Relaxed structures: Hg2Zn3S4Se

In Hg2Zn3S4Se, every Zn atom was replaced by Be or Mg. Each began in the structure of Hg2Zn3S4Se, and the atoms and the lattice relaxed within its symmetry.

Hg2Zn3S4Se (I-4m2), relaxed in PBEsol (VASP):
{"group": "I-4m2", "cell": {"a": 3.955, "c": 28.397}, "sites": [["Hg", "4e", 0, 0, 0.0999], ["S", "4f", 0, 0.5, 0.0441], ["S", "4f", 0, 0.5, 0.6559], ["Se", "2c", 0, 0.5, 0.25], ["Zn", "2b", 0, 0, 0.5], ["Zn", "4e", 0, 0, 0.3]]}

Hg2Zn3S4Se (I-4m2), relaxed in r2SCAN (VASP):
{"group": "I-4m2", "cell": {"a": 3.976, "c": 28.645}, "sites": [["Hg", "4e", 0, 0, 0.1], ["S", "4f", 0, 0.5, 0.0439], ["S", "4f", 0, 0.5, 0.6562], ["Se", "2c", 0, 0.5, 0.25], ["Zn", "2b", 0, 0, 0.5], ["Zn", "4e", 0, 0, 0.2998]]}

Hg2Be3S4Se (I-4m2), relaxed in r2SCAN (VASP):
{"group": "I-4m2", "cell": {"a": 3.695, "c": 27.953}, "sites": [["Be", "2b", 0, 0, 0.5], ["Be", "4e", 0, 0, 0.296], ["Hg", "4e", 0, 0, 0.1021], ["S", "4f", 0, 0.5, 0.0395], ["S", "4f", 0, 0.5, 0.6647], ["Se", "2c", 0, 0.5, 0.25]]}

Hg2Mg3S4Se (I-4m2), relaxed in r2SCAN (VASP):
{"group": "I-4m2", "cell": {"a": 4.139, "c": 28.748}, "sites": [["Hg", "4e", 0, 0, 0.0987], ["Mg", "2b", 0, 0, 0.5], ["Mg", "4e", 0, 0, 0.3023], ["S", "4f", 0, 0.5, 0.0457], ["S", "4f", 0, 0.5, 0.6517], ["Se", "2c", 0, 0.5, 0.25]]}
